Relaxed structures: YRu2Ga2C

One point defect at a time was put into YRu2Ga2C: C vacancy; Ga vacancy; Y-on-Ru antisite. The perfect cell has 24 atoms. Its lattice was held, and the atoms relaxed.

YRu2Ga2C (P4/mmm), relaxed in PBEsol:
{"group": "P4/mmm", "cell": {"a": 4.053, "c": 5.463}, "sites": [["C", "1b", 0, 0, 0.5], ["Ga", "2h", 0.5, 0.5, 0.2183], ["Ru", "2e", 0, 0.5, 0.5], ["Y", "1a", 0, 0, 0]]}

A neutral C vacancy in YRu2Ga2C (P4/mmm), 24-atom cell, relaxed in r2SCAN:
{"group": "I4/mmm", "cell": {"a": 8.155, "c": 10.991}, "sites": [["C", "2b", 0, 0, 0.5], ["C", "4c", 0, 0.5, 0], ["Ga", "16m", 0.2432, 0.2432, 0.1369], ["Ru", "8i", 0, 0.2663, 0], ["Ru", "8j", 0, 0.2431, 0.5], ["Y", "4d", 0, 0.5, 0.25], ["Y", "4e", 0, 0, 0.2533]]}

A neutral C vacancy in YRu2Ga2C (P4/mmm), 24-atom cell, relaxed in PBEsol:
{"group": "I4/mmm", "cell": {"a": 8.105, "c": 10.926}, "sites": [["C", "2b", 0, 0, 0.5], ["C", "4c", 0, 0.5, 0], ["Ga", "16m", 0.2434, 0.2434, 0.1377], ["Ru", "8i", 0, 0.2641, 0], ["Ru", "8j", 0, 0.244, 0.5], ["Y", "4d", 0, 0.5, 0.25], ["Y", "4e", 0, 0, 0.2543]]}

A neutral Ga vacancy in YRu2Ga2C (P4/mmm), 24-atom cell, relaxed in r2SCAN:
{"group": "I4mm", "cell": {"a": 8.155, "c": 10.991}, "sites": [["C", "8c", 0.2471, 0.2471, 0.4965], ["Ga", "2a", 0, 0, 0.1497], ["Ga", "2a", 0, 0, 0.6359], ["Ga", "2a", 0, 0, 0.8586], ["Ga", "4b", 0, 0.5, 0.1386], ["Ga", "4b", 0, 0.5, 0.3604], ["Ru", "8d", 0, 0.2483, 0.9987], ["Ru", "8d", 0, 0.2537, 0.5034], ["Y", "8c", 0.247, 0.247, 0.251]]}

A neutral Ga vacancy in YRu2Ga2C (P4/mmm), 24-atom cell, relaxed in PBEsol:
{"group": "I4mm", "cell": {"a": 8.105, "c": 10.926}, "sites": [["C", "8c", 0.2475, 0.2475, 0.4962], ["Ga", "2a", 0, 0, 0.1529], ["Ga", "2a", 0, 0, 0.6363], ["Ga", "2a", 0, 0, 0.8582], ["Ga", "4b", 0, 0.5, 0.139], ["Ga", "4b", 0, 0.5, 0.3601], ["Ru", "8d", 0, 0.248, 0.9994], ["Ru", "8d", 0, 0.2528, 0.5023], ["Y", "8c", 0.2475, 0.2475, 0.2509]]}

A neutral Y-on-Ru antisite in YRu2Ga2C (P4/mmm), 24-atom cell, relaxed in r2SCAN:
{"group": "Immm", "cell": {"a": 8.155, "b": 8.155, "c": 10.991}, "sites": [["C", "4e", 0.2332, 0.5, 0.5], ["C", "4f", 0.2492, 0, 0.5], ["Ga", "8l", 0, 0.2493, 0.3598], ["Ga", "8l", 0, 0.2672, 0.1468], ["Ru", "2b", 0, 0.5, 0.5], ["Ru", "2c", 0, 0, 0.5], ["Ru", "2d", 0, 0.5, 0], ["Ru", "8n", 0.2444, 0.2547, 0.5], ["Y", "2a", 0, 0, 0], ["Y", "8m", 0.2491, 0.5, 0.2434]]}

A neutral Y-on-Ru antisite in YRu2Ga2C (P4/mmm), 24-atom cell, relaxed in PBEsol:
{"group": "Immm", "cell": {"a": 8.105, "b": 8.105, "c": 10.926}, "sites": [["C", "4e", 0.2341, 0.5, 0.5], ["C", "4f", 0.2493, 0, 0.5], ["Ga", "8l", 0, 0.2487, 0.3591], ["Ga", "8l", 0, 0.2671, 0.1462], ["Ru", "2b", 0, 0.5, 0.5], ["Ru", "2c", 0, 0, 0.5], ["Ru", "2d", 0, 0.5, 0], ["Ru", "8n", 0.2445, 0.2538, 0.5], ["Y", "2a", 0, 0, 0], ["Y", "8m", 0.2487, 0.5, 0.244]]}
